Relaxed structures: LiO8

Biaxial strain was applied to LiO8 in the (001) plane. Positive strain is tensile. The atoms and the rest of the lattice relaxed, so that the only stress is the imposed one.

LiO8 (C2/m), relaxed in PBE+D3(BJ) (VASP) (doubtful):
{"group": "C2/m", "cell": {"a": 7.988, "b": 5.989, "c": 4.218, "beta": 111.5}, "sites": [["Li", "2d", 0, 0.5, 0.5], ["O", "4i", 0.1673, 0, 0.842], ["O", "4i", 0.2276, 0, 0.159], ["O", "8j", 0.0311, 0.264, 0.1603]]}

LiO8 (C2/m), relaxed in rev-vdW-DF2 (CP2K):
{"group": "C2/m", "cell": {"a": 7.961, "b": 6.016, "c": 4.172, "beta": 111.2}, "sites": [["Li", "2d", 0, 0.5, 0.5], ["O", "4i", 0.1674, 0, 0.8385], ["O", "4i", 0.2267, 0, 0.1609], ["O", "8j", 0.0315, 0.2618, 0.1632]]}

LiO8 (C2/m), -1% biaxial strain in the (001) plane, relaxed in PBE+D3(BJ) (VASP):
{"group": "C2/m", "cell": {"a": 7.912, "b": 5.922, "c": 4.224, "beta": 111.09}, "sites": [["Li", "2d", 0, 0.5, 0.5], ["O", "4i", 0.1695, 0, 0.8418], ["O", "4i", 0.229, 0, 0.1574], ["O", "8j", 0.031, 0.2649, 0.1595]]}

LiO8 (C2/m), -1% biaxial strain in the (001) plane, relaxed in rev-vdW-DF2 (CP2K):
{"group": "C2/m", "cell": {"a": 7.887, "b": 5.947, "c": 4.198, "beta": 111.49}, "sites": [["Li", "2d", 0, 0.5, 0.5], ["O", "4i", 0.1676, 0, 0.8369], ["O", "4i", 0.2284, 0, 0.158], ["O", "8j", 0.033, 0.2646, 0.1623]]}

LiO8 (C2/m), +1% biaxial strain in the (001) plane, relaxed in PBE+D3(BJ) (VASP):
{"group": "C2/m", "cell": {"a": 8.072, "b": 6.042, "c": 4.213, "beta": 111.96}, "sites": [["Li", "2d", 0, 0.5, 0.5], ["O", "4i", 0.1647, 0, 0.8425], ["O", "4i", 0.2261, 0, 0.1609], ["O", "8j", 0.0311, 0.263, 0.1611]]}

LiO8 (C2/m), +1% biaxial strain in the (001) plane, relaxed in rev-vdW-DF2 (CP2K):
{"group": "C2/m", "cell": {"a": 8.047, "b": 6.067, "c": 4.166, "beta": 111.65}, "sites": [["Li", "2d", 0, 0.5, 0.5], ["O", "4i", 0.1658, 0, 0.8379], ["O", "4i", 0.2261, 0, 0.1618], ["O", "8j", 0.0318, 0.2602, 0.1641]]}

LiO8 (C2/m), +2% biaxial strain in the (001) plane, relaxed in PBE+D3(BJ) (VASP) (doubtful):
{"group": "C2/m", "cell": {"a": 8.15, "b": 6.101, "c": 4.203, "beta": 112.41}, "sites": [["Li", "2d", 0, 0.5, 0.5], ["O", "4i", 0.1622, 0, 0.8429], ["O", "4i", 0.2244, 0, 0.1631], ["O", "8j", 0.0312, 0.262, 0.1621]]}

LiO8 (C2/m), +2% biaxial strain in the (001) plane, relaxed in rev-vdW-DF2 (CP2K):
{"group": "C2/m", "cell": {"a": 8.125, "b": 6.127, "c": 4.158, "beta": 112.01}, "sites": [["Li", "2d", 0, 0.5, 0.5], ["O", "4i", 0.1639, 0, 0.8377], ["O", "4i", 0.2251, 0, 0.163], ["O", "8j", 0.0318, 0.2586, 0.165]]}

LiO8 (C2/m), +2% biaxial strain in the (001) plane, other dimensions held, relaxed in PBE+D3(BJ) (VASP):
{"group": "C2/m", "cell": {"a": 8.151, "b": 6.101, "c": 4.232, "beta": 111.93}, "sites": [["Li", "2d", 0, 0.5, 0.5], ["O", "4i", 0.1633, 0, 0.8449], ["O", "4i", 0.224, 0, 0.1619], ["O", "8j", 0.0303, 0.2621, 0.1605]]}

LiO8 (C2/m), +2% biaxial strain in the (001) plane, other dimensions held, relaxed in rev-vdW-DF2 (CP2K):
{"group": "C2/m", "cell": {"a": 8.126, "b": 6.127, "c": 4.188, "beta": 111.75}, "sites": [["Li", "2d", 0, 0.5, 0.5], ["O", "4i", 0.1647, 0, 0.8393], ["O", "4i", 0.2249, 0, 0.1618], ["O", "8j", 0.0313, 0.2588, 0.1635]]}
